Relaxed structures: BaCaAu2Zn2

In BaCaAu2Zn2, a fraction x of the Ba atoms was replaced by Sr. Every composition used one cell of 12 atoms with 2 of these sites, and the atoms and the lattice relaxed.

BaCaAu2Zn2 (C2/m), relaxed in PBEsol:
{"group": "C2/m", "cell": {"a": 7.948, "b": 4.574, "c": 7.808, "beta": 90.06}, "sites": [["Au", "4i", 0.1663, 0.5, 0.2974], ["Ba", "2a", 0, 0, 0], ["Ca", "2c", 0, 0, 0.5], ["Zn", "4i", 0.1666, 0.5, 0.6984]]}

BaSrCa2Au4Zn4 (C2/m), relaxed in r2SCAN:
{"group": "C2/m", "cell": {"a": 17.896, "b": 4.534, "c": 7.914, "beta": 116.19}, "sites": [["Au", "4i", 0.1418, 0.5, 0.3066], ["Au", "4i", 0.1437, 0, 0.8111], ["Ba", "2d", 0, 0.5, 0.5], ["Ca", "4i", 0.2486, 0, 0.2468], ["Sr", "2a", 0, 0, 0], ["Zn", "4i", 0.1411, 0.5, 0.9763], ["Zn", "4i", 0.1465, 0, 0.4786]]}

BaSrCa2Au4Zn4 (C2/m), relaxed in HSE06:
{"group": "C2/m", "cell": {"a": 17.976, "b": 4.602, "c": 8.006, "beta": 116.35}, "sites": [["Au", "4i", 0.1422, 0.5, 0.3073], ["Au", "4i", 0.1439, 0, 0.8114], ["Ba", "2d", 0, 0.5, 0.5], ["Ca", "4i", 0.2486, 0, 0.2467], ["Sr", "2a", 0, 0, 0], ["Zn", "4i", 0.1414, 0.5, 0.9764], ["Zn", "4i", 0.1467, 0, 0.4789]]}

SrCaAu2Zn2 (C2/m), relaxed in PBEsol:
{"group": "C2/m", "cell": {"a": 7.814, "b": 4.504, "c": 7.709, "beta": 90.02}, "sites": [["Au", "4i", 0.1665, 0.5, 0.2781], ["Ca", "2c", 0, 0, 0.5], ["Sr", "2a", 0, 0, 0], ["Zn", "4i", 0.1666, 0.5, 0.719]]}

SrCaAu2Zn2 (C2/m), relaxed in r2SCAN:
{"group": "C2/m", "cell": {"a": 7.838, "b": 4.515, "c": 7.922, "beta": 90.02}, "sites": [["Au", "4i", 0.1664, 0.5, 0.2759], ["Ca", "2c", 0, 0, 0.5], ["Sr", "2a", 0, 0, 0], ["Zn", "4i", 0.1665, 0.5, 0.7225]]}

SrCaAu2Zn2 (C2/m), relaxed in HSE06:
{"group": "C2/m", "cell": {"a": 7.94, "b": 4.577, "c": 7.945, "beta": 90.01}, "sites": [["Au", "4i", 0.1665, 0.5, 0.2766], ["Ca", "2c", 0, 0, 0.5], ["Sr", "2a", 0, 0, 0], ["Zn", "4i", 0.1666, 0.5, 0.7217]]}
